Relaxed structures: CoRhAs2

The crystal structure of CoRhAs2 was changed from P21/m to Pmc21, P-3m1 or Pmn21. The composition was held, and the atoms and the lattice relaxed within each structure's symmetry.

CoRhAs2 (P21/m), relaxed in PBEsol (our DFT code):
{"group": "P2_1/m", "cell": {"a": 5.427, "b": 3.519, "c": 5.902, "beta": 90.25}, "sites": [["As", "2e", 0.1802, 0.75, 0.9079], ["As", "2e", 0.2863, 0.25, 0.4158], ["Co", "2e", 0.0032, 0.75, 0.3056], ["Rh", "2e", 0.4998, 0.25, 0.8031]]}

CoRhAs2 (P21/m), relaxed in mBEEF (VASP):
{"group": "P2_1/m", "cell": {"a": 5.414, "b": 3.493, "c": 5.878, "beta": 90.38}, "sites": [["As", "2e", 0.1804, 0.75, 0.9082], ["As", "2e", 0.2866, 0.25, 0.4171], ["Co", "2e", 0.0001, 0.25, 0.6947], ["Rh", "2e", 0.4965, 0.75, 0.1989]]}

CoRhAs2 (P21/m), relaxed in HSE06 (our DFT code):
{"group": "P2_1/m", "cell": {"a": 5.497, "b": 3.487, "c": 5.865, "beta": 90.41}, "sites": [["As", "2e", 0.181, 0.75, 0.9088], ["As", "2e", 0.2867, 0.25, 0.4181], ["Co", "2e", 0.0016, 0.25, 0.6945], ["Rh", "2e", 0.4961, 0.75, 0.1993]]}

CoRhAs2 (Pmc21), relaxed in PBEsol (our DFT code):
{"group": "Pmc2_1", "cell": {"a": 3.498, "b": 5.909, "c": 5.449}, "sites": [["As", "2a", 0, 0.3202, 0.6887], ["As", "2b", 0.5, 0.1444, 0.2983], ["Co", "2a", 0, 0.0505, 0.0006], ["Rh", "2b", 0.5, 0.4382, 0.9986]]}

CoRhAs2 (Pmc21), relaxed in HSE06 (our DFT code):
{"group": "Pmc2_1", "cell": {"a": 3.472, "b": 5.879, "c": 5.508}, "sites": [["As", "2a", 0, 0.3183, 0.6887], ["As", "2b", 0.5, 0.1451, 0.2961], ["Co", "2a", 0, 0.0451, 0.9991], ["Rh", "2b", 0.5, 0.4407, 0.0024]]}

CoRhAs2 (P-3m1), unstable to distortion according to a learned potential, relaxed in PBEsol (our DFT code):
{"group": "P-3m1", "cell": {"a": 3.587, "c": 5.196}, "sites": [["As", "2d", "1/3", "2/3", 0.2263], ["Co", "1a", 0, 0, 0], ["Rh", "1b", 0, 0, 0.5]]}

CoRhAs2 (P-3m1), unstable to distortion according to a learned potential, relaxed in HSE06 (our DFT code):
{"group": "P-3m1", "cell": {"a": 3.58, "c": 5.209}, "sites": [["As", "2d", "1/3", "2/3", 0.2257], ["Co", "1a", 0, 0, 0], ["Rh", "1b", 0, 0, 0.5]]}

CoRhAs2 (Pmn21), relaxed in PBEsol (our DFT code):
{"group": "Pmn2_1", "cell": {"a": 3.526, "b": 5.445, "c": 5.91}, "sites": [["As", "2a", 0, 0.4535, 0.3941], ["As", "2a", 0, 0.9366, 0.7145], ["Co", "2a", 0, 0.2496, 0.9978], ["Rh", "2a", 0, 0.7559, 0.1096]]}

CoRhAs2 (Pmn21), relaxed in mBEEF (VASP):
{"group": "Pmn2_1", "cell": {"a": 3.503, "b": 5.429, "c": 5.89}, "sites": [["As", "2a", 0, 0.4517, 0.3923], ["As", "2a", 0, 0.9372, 0.7154], ["Co", "2a", 0, 0.2463, 0], ["Rh", "2a", 0, 0.7517, 0.1083]]}

CoRhAs2 (Pmn21), relaxed in HSE06 (our DFT code):
{"group": "Pmn2_1", "cell": {"a": 3.507, "b": 5.51, "c": 5.857}, "sites": [["As", "2a", 0, 0.448, 0.3898], ["As", "2a", 0, 0.9392, 0.7148], ["Co", "2a", 0, 0.2465, 0.0017], ["Rh", "2a", 0, 0.7506, 0.1097]]}
